Relaxed structures: PtPd3Ni2Si3

In PtPd3Ni2Si3, a fraction x of the Pd atoms was replaced by Ru. Every composition used one cell of 9 atoms with 3 of these sites, and the atoms and the lattice relaxed.

PtPd3Ni2Si3 (Amm2), relaxed in PBE (CP2K):
{"group": "Amm2", "cell": {"a": 3.594, "b": 10.69, "c": 6.338}, "sites": [["Ni", "4d", 0, 0.1281, 0.8725], ["Pd", "2b", 0.5, 0, 0.6139], ["Pd", "4e", 0.5, 0.2091, 0.1853], ["Pt", "2a", 0, 0, 0.2602], ["Si", "2b", 0.5, 0, 0.9946], ["Si", "4d", 0, 0.1694, 0.5079]]}

PtRuPd2Ni2Si3 (Amm2), relaxed in PBE (CP2K):
{"group": "Amm2", "cell": {"a": 3.64, "b": 10.251, "c": 6.47}, "sites": [["Ni", "4d", 0, 0.1304, 0.876], ["Pd", "4e", 0.5, 0.2154, 0.1809], ["Pt", "2a", 0, 0, 0.2505], ["Ru", "2b", 0.5, 0, 0.6185], ["Si", "2b", 0.5, 0, 0.9868], ["Si", "4d", 0, 0.1609, 0.5153]]}

PtPdRu2Ni2Si3 (Amm2), relaxed in PBE (CP2K):
{"group": "Amm2", "cell": {"a": 3.755, "b": 10.403, "c": 6.06}, "sites": [["Ni", "4d", 0, 0.1242, 0.8692], ["Pd", "2b", 0.5, 0, 0.6071], ["Pt", "2a", 0, 0, 0.2585], ["Ru", "4e", 0.5, 0.2151, 0.1923], ["Si", "2b", 0.5, 0, 0.0025], ["Si", "4d", 0, 0.1769, 0.5045]]}

PtRu3Ni2Si3 (Amm2), relaxed in PBE (CP2K):
{"group": "Amm2", "cell": {"a": 3.789, "b": 10.101, "c": 6.063}, "sites": [["Ni", "4d", 0, 0.1232, 0.8667], ["Pt", "2a", 0, 0, 0.2506], ["Ru", "2b", 0.5, 0, 0.5933], ["Ru", "4e", 0.5, 0.2136, 0.2066], ["Si", "2b", 0.5, 0, 0.99], ["Si", "4d", 0, 0.1736, 0.5097]]}
